Monoclinic MgPb5SSe5 from first principles

The starting structure is that of PbSe (Fm-3m), with 1/6 of the Pb replaced by Mg and 1/6 of the Se replaced by S in one ordered arrangement.

How was it computed?
Our DFT code relaxed the cell in HSE06, with our DFT code's soft PAW datasets, plane waves to 420 eV, Gaussian smearing of 0.02 eV, and energies, forces and stresses corrected to twice the k-points along each axis by r2SCAN's change. A copy was also relaxed with r2SCAN (our DFT code) and the machine-learned potential PET-OMat-S.

Computing times, on virtual CPUs of a shared AMD EPYC server
Method | k-points | One run
HSE06 (our DFT code) | 2×5×2 | 78 s on 2 CPUs
r2SCAN (our DFT code) | 3×6×2 | 72 s on 1 CPU
MS-PBEl (VASP) | 3×6×2 | not given
r2SCAN+SOC (our DFT code) | 3×6×2 | 66 s on 2 CPUs
CAM-B3LYP (our DFT code) | 2×5×2 | 86 s on 2 CPUs
PET-OMat-S | n/a | under 1 s on 1 CPU
One run is the wall time to compute the 12-atom cell from scratch, at fixed geometry with those k-points, plus any analysis of its bands, orbitals and charges, which differs between methods. Semilocal runs correct the energies, forces and stresses of HSE06 (our DFT code) and CAM-B3LYP (our DFT code) for a coarse k-mesh, and a single run's time leaves them out.

Spin-orbit coupling is left out of the properties listed below, though the crystal holds Pb. The formation energy's elemental references include the S8 molecule. The HSE06 k-mesh is coarse, which can put its gap about 0.05 eV off.

Where are the atoms?
data_MgPb5SSe5
_symmetry_space_group_name_H-M 'P2/m'
_symmetry_Int_Tables_number 10
_cell_length_a 7.412
_cell_length_b 4.26
_cell_length_c 10.44
_cell_angle_alpha 90
_cell_angle_beta 90.17
_cell_angle_gamma 90
loop_
_atom_site_label
_atom_site_fract_x
_atom_site_fract_y
_atom_site_fract_z
Mg1 0.5 0.5 0
S1 0.5 0.5 0.5
Se1 0 0 0.5
Se2 0.3503 0 0.1487
Se3 0.8117 0.5 0.1584
Pb1 0.6606 0 0.3323
Pb2 0.1775 0.5 0.3315
Pb3 0 0 0

What does the calculation predict?
Property | HSE06 | r2SCAN | PET-OMat-S
Band gap (eV) | 0.78 | 0.66 | n/a
Formation energy (eV/atom) | −0.704 | −0.783 | −0.648
Volume per atom (Å³) | 27.47 | 27.56 | 28.03
Bulk modulus (GPa) | n/a | n/a | 48

In HSE06 the gap is nearly direct. CAM-B3LYP typically makes a semiconductor's gap 2.5 eV too wide. The hybrid CAM-B3LYP in our DFT code disagrees on the band gap, giving 3.23 eV. Local-orbital LDA in the program CP2K disagrees on the band gap, giving 0.00 eV.

What is known of its stability?
At 0 K, HSE06 finds no imaginary vibration at the zone centre.